Relaxed structures: PbCdSnS3

In PbCdSnS3, every Cd atom was replaced by Zn or Hg. Each began in the structure of PbCdSnS3, and the atoms and the lattice relaxed within its symmetry.

PbCdSnS3 (P3m1), relaxed in N12 (VASP):
{"group": "P3m1", "cell": {"a": 4.043, "c": 9.848}, "sites": [["Cd", "1a", 0, 0, 0.3322], ["Pb", "1c", "2/3", "1/3", 0.6613], ["S", "1a", 0, 0, 0.8397], ["S", "1b", "1/3", "2/3", 0.4759], ["S", "1c", "2/3", "1/3", 0.1795], ["Sn", "1b", "1/3", "2/3", 0.0115]]}

PbHgSnS3 (P3m1), unstable to distortion according to a learned potential, relaxed in N12 (VASP):
{"group": "P3m1", "cell": {"a": 4.079, "c": 9.788}, "sites": [["Hg", "1a", 0, 0, 0.3289], ["Pb", "1c", "2/3", "1/3", 0.6603], ["S", "1a", 0, 0, 0.8431], ["S", "1b", "1/3", "2/3", 0.4835], ["S", "1c", "2/3", "1/3", 0.1738], ["Sn", "1b", "1/3", "2/3", 0.0104]]}

PbZnSnS3 (P3m1), held on the lattice of PbCdSnS3, relaxed in N12 (VASP):
{"group": "P3m1", "cell": {"a": 4.043, "c": 9.848}, "sites": [["Pb", "1c", "2/3", "1/3", 0.6728], ["S", "1a", 0, 0, 0.8226], ["S", "1b", "1/3", "2/3", 0.4383], ["S", "1c", "2/3", "1/3", 0.1685], ["Sn", "1b", "1/3", "2/3", 0.0307], ["Zn", "1a", 0, 0, 0.3671]]}
